NaLiZnSiSe4 (Pc)

NaLiZnSiSe4 was derived from Li2ZnGeSe4 (Pc) by replacing 50% of the Li by Na in an ordered pattern, then replacing Ge by Si.

Structure relaxed by r2SCAN in a DFT program. Relaxed separately: the hybrid HSE06 and PBEsol.

Computing times, on virtual CPUs of a shared AMD EPYC server
Method | k-points | One run
r2SCAN | 5×4×3 | 2.4 min on 1 CPU
PBEsol | 5×4×3 | 1.8 min on 1 CPU
DD-r2SCANH | 3×2×2 | 1.8 min on 2 CPUs
HSE06 | 3×3×2 | 84 s on 2 CPUs
One run is the wall time to compute the 16-atom cell from scratch, at fixed geometry with those k-points, plus any analysis of its bands, orbitals and charges, which differs between methods. One run of DD-r2SCANH leaves out the run for its permittivity. Semilocal runs correct the energies, forces and stresses of HSE06 for a coarse k-mesh, and a single run's time leaves them out.

The HSE06 k-mesh is coarse, which can put its gap about 0.05 eV off.

The crystal is monoclinic (Pc). Its primitive cell in POSCAR format:
NaLiZnSiSe4
1.0
6.6576 0 0.0184
0 6.9746 0
-6.6264 0 8.5461
Li Na Zn Si Se
2 2 2 2 8
Direct
0.0142 0.154 0.0026
0.0142 0.846 0.5026
0.7529 0.3209 0.2375
0.7529 0.6791 0.7375
0.2729 0.3074 0.7502
0.2729 0.6926 0.2502
0.5178 0.1798 0.4971
0.5178 0.8202 0.9971
0.8782 0.1807 0.5158
0.8782 0.8193 0.0158
0.6171 0.294 0.7257
0.6171 0.706 0.2257
0.3689 0.1233 0.9722
0.3689 0.8767 0.4722
0.2122 0.3462 0.2756
0.2122 0.6538 0.7756

Na has 4 Se at 2.76 to 2.83 Å; Li has 4 Se at 2.54 to 2.74 Å; Zn has 4 Se at 2.44 to 2.49 Å.

Property | Method and value
Band gap (eV) | r2SCAN gives 2.88, HSE06 gives 3.37, PBEsol gives 2.30
Formation energy (eV/atom) | r2SCAN gives −0.945, HSE06 gives −0.929, PBEsol gives −0.777
Volume per atom (Å³) | r2SCAN gives 24.86, HSE06 gives 25.06, PBEsol gives 24.50
Mean static permittivity | r2SCAN gives 7.7, PBEsol gives 8.3
Bulk modulus (GPa) | PBEsol gives 34
Harmonic-mean electron mass (m_e) | r2SCAN gives 0.311, HSE06 gives 0.286, PBEsol gives 0.265

In r2SCAN the gap is indirect; the valence edge is mainly Se p.

At 0 K, r2SCAN finds no imaginary vibration at the zone centre.